Relaxed structures: CaMnSb2

In CaMnSb2, every Mn atom was replaced by Cu or Re. Each began in the structure of CaMnSb2, and the atoms and the lattice relaxed within its symmetry.

CaCuSb2 (P4/nmm), relaxed in PBEsol (VASP):
{"group": "P4/nmm", "origin": 2, "cell": {"a": 4.338, "c": 9.751}, "sites": [["Ca", "2c", 0.25, 0.25, 0.7585], ["Cu", "2a", 0.25, 0.75, 0], ["Sb", "2b", 0.25, 0.75, 0.5], ["Sb", "2c", 0.25, 0.25, 0.15]]}

CaReSb2 (P4/nmm), unstable to distortion according to a learned potential, relaxed in PBEsol (VASP):
{"group": "P4/nmm", "origin": 2, "cell": {"a": 4.203, "c": 10.556}, "sites": [["Ca", "2c", 0.25, 0.25, 0.7392], ["Re", "2a", 0.25, 0.75, 0], ["Sb", "2b", 0.25, 0.75, 0.5], ["Sb", "2c", 0.25, 0.25, 0.1588]]}

CaReSb2 (P4/nmm), held on the lattice of CaMnSb2, relaxed in r2SCAN (VASP):
{"group": "P4/nmm", "origin": 2, "cell": {"a": 4.337, "c": 11.122}, "sites": [["Ca", "2c", 0.25, 0.25, 0.738], ["Re", "2a", 0.25, 0.75, 0], ["Sb", "2b", 0.25, 0.75, 0.5], ["Sb", "2c", 0.25, 0.25, 0.1452]]}

CaReSb2 (P4/nmm), held on the lattice of CaMnSb2, relaxed in PBEsol (VASP):
{"group": "P4/nmm", "origin": 2, "cell": {"a": 4.27, "c": 10.541}, "sites": [["Ca", "2c", 0.25, 0.25, 0.7418], ["Re", "2a", 0.25, 0.75, 0], ["Sb", "2b", 0.25, 0.75, 0.5], ["Sb", "2c", 0.25, 0.25, 0.1557]]}
